Relaxed structures: TiPd2

In TiPd2, one Pd atom in 18 was replaced by V, As or W. All runs used one cell of 27 atoms, in which the atoms and the lattice relaxed.

TiPd2 (I4/mmm), relaxed in SG4 (VASP):
{"group": "I4/mmm", "cell": {"a": 3.228, "c": 8.58}, "sites": [["Pd", "4e", 0, 0, 0.3421], ["Ti", "2a", 0, 0, 0]]}

V substituting for Pd in TiPd2 (I4/mmm), 1 in 18, spin-polarized, relaxed in r2SCAN (our DFT code):
{"group": "I4mm", "cell": {"a": 9.709, "c": 8.755}, "sites": [["Pd", "2a", 0, 0, 0.3242], ["Pd", "8c", 0.1566, 0.1566, 0.8159], ["Pd", "8c", 0.1727, 0.1727, 0.5014], ["Pd", "8d", 0, 0.3182, 0.0172], ["Pd", "8d", 0, 0.3464, 0.3312], ["Ti", "2a", 0, 0, 0.6369], ["Ti", "8c", 0.1688, 0.1688, 0.1823], ["Ti", "8d", 0, 0.3348, 0.6608], ["V", "2a", 0, 0, 0.0033]]}

V substituting for Pd in TiPd2 (I4/mmm), 1 in 18, spin-polarized, relaxed in PBEsol (our DFT code):
{"group": "I4mm", "cell": {"a": 9.633, "c": 8.695}, "sites": [["Pd", "2a", 0, 0, 0.3286], ["Pd", "8c", 0.1537, 0.1537, 0.8156], ["Pd", "8c", 0.1751, 0.1751, 0.5008], ["Pd", "8d", 0, 0.3177, 0.0167], ["Pd", "8d", 0, 0.3465, 0.3314], ["Ti", "2a", 0, 0, 0.634], ["Ti", "8c", 0.1682, 0.1682, 0.1837], ["Ti", "8d", 0, 0.3351, 0.6597], ["V", "2a", 0, 0, 0.0061]]}

V substituting for Pd in TiPd2 (I4/mmm), 1 in 18, spin-polarized, relaxed in HSE06 (our DFT code):
{"group": "I4mm", "cell": {"a": 9.682, "c": 8.777}, "sites": [["Pd", "2a", 0, 0, 0.3221], ["Pd", "8c", 0.1584, 0.1584, 0.8155], ["Pd", "8c", 0.1717, 0.1717, 0.5026], ["Pd", "8d", 0, 0.319, 0.018], ["Pd", "8d", 0, 0.3458, 0.33], ["Ti", "2a", 0, 0, 0.6376], ["Ti", "8c", 0.1692, 0.1692, 0.1827], ["Ti", "8d", 0, 0.3348, 0.661], ["V", "2a", 0, 0, 0.0009]]}

As substituting for Pd in TiPd2 (I4/mmm), 1 in 18, relaxed in r2SCAN (our DFT code):
{"group": "I4mm", "cell": {"a": 9.833, "c": 8.512}, "sites": [["As", "2a", 0, 0, 0.0065], ["Pd", "2a", 0, 0, 0.326], ["Pd", "8c", 0.1551, 0.1551, 0.8304], ["Pd", "8c", 0.1713, 0.1713, 0.5073], ["Pd", "8d", 0, 0.328, 0.3237], ["Pd", "8d", 0, 0.34, 0.0063], ["Ti", "2a", 0, 0, 0.6436], ["Ti", "8c", 0.1721, 0.1721, 0.1712], ["Ti", "8d", 0, 0.3351, 0.6671]]}

As substituting for Pd in TiPd2 (I4/mmm), 1 in 18, relaxed in PBEsol (our DFT code):
{"group": "I4mm", "cell": {"a": 9.773, "c": 8.439}, "sites": [["As", "2a", 0, 0, 0.0052], ["Pd", "2a", 0, 0, 0.3255], ["Pd", "8c", 0.1539, 0.1539, 0.8309], ["Pd", "8c", 0.1719, 0.1719, 0.5066], ["Pd", "8d", 0, 0.3283, 0.3244], ["Pd", "8d", 0, 0.3397, 0.006], ["Ti", "2a", 0, 0, 0.6418], ["Ti", "8c", 0.1721, 0.1721, 0.1715], ["Ti", "8d", 0, 0.3351, 0.6675]]}

As substituting for Pd in TiPd2 (I4/mmm), 1 in 18, relaxed in HSE06 (our DFT code):
{"group": "I4mm", "cell": {"a": 9.808, "c": 8.504}, "sites": [["As", "2a", 0, 0, 0.0036], ["Pd", "2a", 0, 0, 0.3212], ["Pd", "8c", 0.1553, 0.1553, 0.8304], ["Pd", "8c", 0.1702, 0.1702, 0.5076], ["Pd", "8d", 0, 0.3288, 0.3239], ["Pd", "8d", 0, 0.3385, 0.0077], ["Ti", "2a", 0, 0, 0.6432], ["Ti", "8c", 0.173, 0.173, 0.1718], ["Ti", "8d", 0, 0.3351, 0.6666]]}

W substituting for Pd in TiPd2 (I4/mmm), 1 in 18, relaxed in r2SCAN (our DFT code):
{"group": "I4mm", "cell": {"a": 9.652, "c": 8.873}, "sites": [["Pd", "2a", 0, 0, 0.3424], ["Pd", "8c", 0.1532, 0.1532, 0.8149], ["Pd", "8c", 0.1777, 0.1777, 0.5053], ["Pd", "8d", 0, 0.3248, 0.0138], ["Pd", "8d", 0, 0.3423, 0.3271], ["Ti", "2a", 0, 0, 0.6345], ["Ti", "8c", 0.1627, 0.1627, 0.1822], ["Ti", "8d", 0, 0.3352, 0.6602], ["W", "2a", 0, 0, 0.0093]]}

W substituting for Pd in TiPd2 (I4/mmm), 1 in 18, relaxed in PBEsol (our DFT code):
{"group": "I4mm", "cell": {"a": 9.59, "c": 8.801}, "sites": [["Pd", "2a", 0, 0, 0.3419], ["Pd", "8c", 0.152, 0.152, 0.8137], ["Pd", "8c", 0.1785, 0.1785, 0.5031], ["Pd", "8d", 0, 0.3209, 0.0145], ["Pd", "8d", 0, 0.3448, 0.3289], ["Ti", "2a", 0, 0, 0.6326], ["Ti", "8c", 0.1641, 0.1641, 0.1851], ["Ti", "8d", 0, 0.3354, 0.6581], ["W", "2a", 0, 0, 0.0117]]}

W substituting for Pd in TiPd2 (I4/mmm), 1 in 18, relaxed in SG4 (VASP):
{"group": "I4mm", "cell": {"a": 9.587, "c": 8.803}, "sites": [["Pd", "2a", 0, 0, 0.3418], ["Pd", "8c", 0.1521, 0.1521, 0.8139], ["Pd", "8c", 0.1784, 0.1784, 0.5029], ["Pd", "8d", 0, 0.3208, 0.0142], ["Pd", "8d", 0, 0.345, 0.3292], ["Ti", "2a", 0, 0, 0.6327], ["Ti", "8c", 0.1643, 0.1643, 0.1853], ["Ti", "8d", 0, 0.3354, 0.6581], ["W", "2a", 0, 0, 0.0112]]}

W substituting for Pd in TiPd2 (I4/mmm), 1 in 18, relaxed in HSE06 (our DFT code):
{"group": "I4mm", "cell": {"a": 9.619, "c": 8.9}, "sites": [["Pd", "2a", 0, 0, 0.3415], ["Pd", "8c", 0.1538, 0.1538, 0.8152], ["Pd", "8c", 0.1769, 0.1769, 0.5074], ["Pd", "8d", 0, 0.3273, 0.014], ["Pd", "8d", 0, 0.3404, 0.3251], ["Ti", "2a", 0, 0, 0.6344], ["Ti", "8c", 0.1619, 0.1619, 0.1811], ["Ti", "8d", 0, 0.3354, 0.6614], ["W", "2a", 0, 0, 0.0068]]}
